Relaxed structures: TiCoSi

Superlattices of TiCoSi and TiCoGe were built with (001) interfaces. Each has n planes of Si and then n of Ge, and n was varied. Each stands free: its atoms and lattice relaxed, so the two kinds of layer share one in-plane lattice. The two pure crystals are given unstrained, in the same structure.

TiCoSi (Pnma), relaxed in r2SCAN:
{"group": "Pnma", "cell": {"a": 6.095, "b": 3.692, "c": 6.82}, "sites": [["Co", "4c", 0.1439, 0.25, 0.4333], ["Si", "4c", 0.2264, 0.75, 0.6117], ["Ti", "4c", 0.0131, 0.25, 0.8066]]}

TiCoSi (Pnma), relaxed in HSE06:
{"group": "Pnma", "cell": {"a": 6.078, "b": 3.684, "c": 6.769}, "sites": [["Co", "4c", 0.1395, 0.25, 0.4311], ["Si", "4c", 0.2287, 0.75, 0.6081], ["Ti", "4c", 0.0115, 0.25, 0.802]]}

TiCoSi (Pnma), relaxed in HSEsol:
{"group": "Pnma", "cell": {"a": 6.035, "b": 3.659, "c": 6.72}, "sites": [["Co", "4c", 0.1397, 0.25, 0.4312], ["Si", "4c", 0.2286, 0.75, 0.608], ["Ti", "4c", 0.0114, 0.25, 0.8018]]}

Ti2Co2SiGe (P21/m), 2 + 2 superlattice, relaxed in PBEsol:
{"group": "P2_1/m", "cell": {"a": 6.099, "b": 3.707, "c": 6.894, "beta": 90.48}, "sites": [["Co", "2e", 0.1459, 0.25, 0.5729], ["Co", "2e", 0.3586, 0.75, 0.0596], ["Ge", "2e", 0.2346, 0.75, 0.3849], ["Si", "2e", 0.2706, 0.25, 0.8898], ["Ti", "2e", 0.0133, 0.25, 0.1916], ["Ti", "2e", 0.4803, 0.75, 0.699]]}

Ti2Co2SiGe (P21/m), 2 + 2 superlattice, relaxed in HSE06:
{"group": "P2_1/m", "cell": {"a": 6.13, "b": 3.721, "c": 6.852, "beta": 90.48}, "sites": [["Co", "2e", 0.1398, 0.25, 0.5773], ["Co", "2e", 0.3649, 0.75, 0.0628], ["Ge", "2e", 0.2369, 0.75, 0.3908], ["Si", "2e", 0.2683, 0.25, 0.8957], ["Ti", "2e", 0.0091, 0.25, 0.1981], ["Ti", "2e", 0.4837, 0.75, 0.7068]]}

Ti2Co2SiGe (P21/m), 2 + 2 superlattice, relaxed in HSEsol:
{"group": "P2_1/m", "cell": {"a": 6.083, "b": 3.692, "c": 6.796, "beta": 90.47}, "sites": [["Co", "2e", 0.1396, 0.25, 0.5768], ["Co", "2e", 0.3649, 0.75, 0.0629], ["Ge", "2e", 0.2369, 0.75, 0.3907], ["Si", "2e", 0.2684, 0.25, 0.8956], ["Ti", "2e", 0.0093, 0.25, 0.1987], ["Ti", "2e", 0.4841, 0.75, 0.7063]]}

Ti2Co2SiGe (Pmc21), 4 + 4 superlattice, relaxed in PBEsol:
{"group": "Pmc2_1", "cell": {"a": 3.709, "b": 13.782, "c": 6.098}, "sites": [["Co", "2a", 0, 0.0933, 0.6389], ["Co", "2a", 0, 0.4091, 0.1473], ["Co", "2b", 0.5, 0.1635, 0.3527], ["Co", "2b", 0.5, 0.3474, 0.8608], ["Ge", "2a", 0, 0.07, 0.2592], ["Ge", "2b", 0.5, 0.1846, 0.7347], ["Si", "2a", 0, 0.4327, 0.776], ["Si", "2b", 0.5, 0.322, 0.2302], ["Ti", "2a", 0, 0.2268, 0.0191], ["Ti", "2a", 0, 0.2811, 0.5141], ["Ti", "2b", 0.5, 0.026, 0.9766], ["Ti", "2b", 0.5, 0.4716, 0.4903]]}

Ti2Co2SiGe (Pmc21), 4 + 4 superlattice, relaxed in HSE06:
{"group": "Pmc2_1", "cell": {"a": 3.727, "b": 13.691, "c": 6.125}, "sites": [["Co", "2a", 0, 0.0917, 0.632], ["Co", "2a", 0, 0.4111, 0.1413], ["Co", "2b", 0.5, 0.1655, 0.3591], ["Co", "2b", 0.5, 0.346, 0.8669], ["Ge", "2a", 0, 0.0732, 0.2559], ["Ge", "2b", 0.5, 0.1815, 0.7374], ["Si", "2a", 0, 0.4299, 0.7742], ["Si", "2b", 0.5, 0.325, 0.2327], ["Ti", "2a", 0, 0.2308, 0.0156], ["Ti", "2a", 0, 0.2776, 0.51], ["Ti", "2b", 0.5, 0.0214, 0.9811], ["Ti", "2b", 0.5, 0.4745, 0.4936]]}

Ti2Co2SiGe (Pmc21), 4 + 4 superlattice, relaxed in HSEsol:
{"group": "Pmc2_1", "cell": {"a": 3.697, "b": 13.581, "c": 6.08}, "sites": [["Co", "2a", 0, 0.0918, 0.6321], ["Co", "2a", 0, 0.411, 0.1413], ["Co", "2b", 0.5, 0.1651, 0.3593], ["Co", "2b", 0.5, 0.3458, 0.8669], ["Ge", "2a", 0, 0.073, 0.2561], ["Ge", "2b", 0.5, 0.1814, 0.7373], ["Si", "2a", 0, 0.4299, 0.7742], ["Si", "2b", 0.5, 0.3248, 0.2326], ["Ti", "2a", 0, 0.2305, 0.0152], ["Ti", "2a", 0, 0.2774, 0.5102], ["Ti", "2b", 0.5, 0.0215, 0.9812], ["Ti", "2b", 0.5, 0.4745, 0.4936]]}

TiCoGe (Pnma), relaxed in HSE06:
{"group": "Pnma", "cell": {"a": 6.177, "b": 3.775, "c": 6.907}, "sites": [["Co", "4c", 0.1331, 0.25, 0.4309], ["Ge", "4c", 0.2421, 0.75, 0.6048], ["Ti", "4c", 0.0137, 0.25, 0.791]]}

TiCoGe (Pnma), relaxed in HSEsol:
{"group": "Pnma", "cell": {"a": 6.124, "b": 3.742, "c": 6.85}, "sites": [["Co", "4c", 0.1333, 0.25, 0.431], ["Ge", "4c", 0.2419, 0.75, 0.605], ["Ti", "4c", 0.0138, 0.25, 0.7912]]}
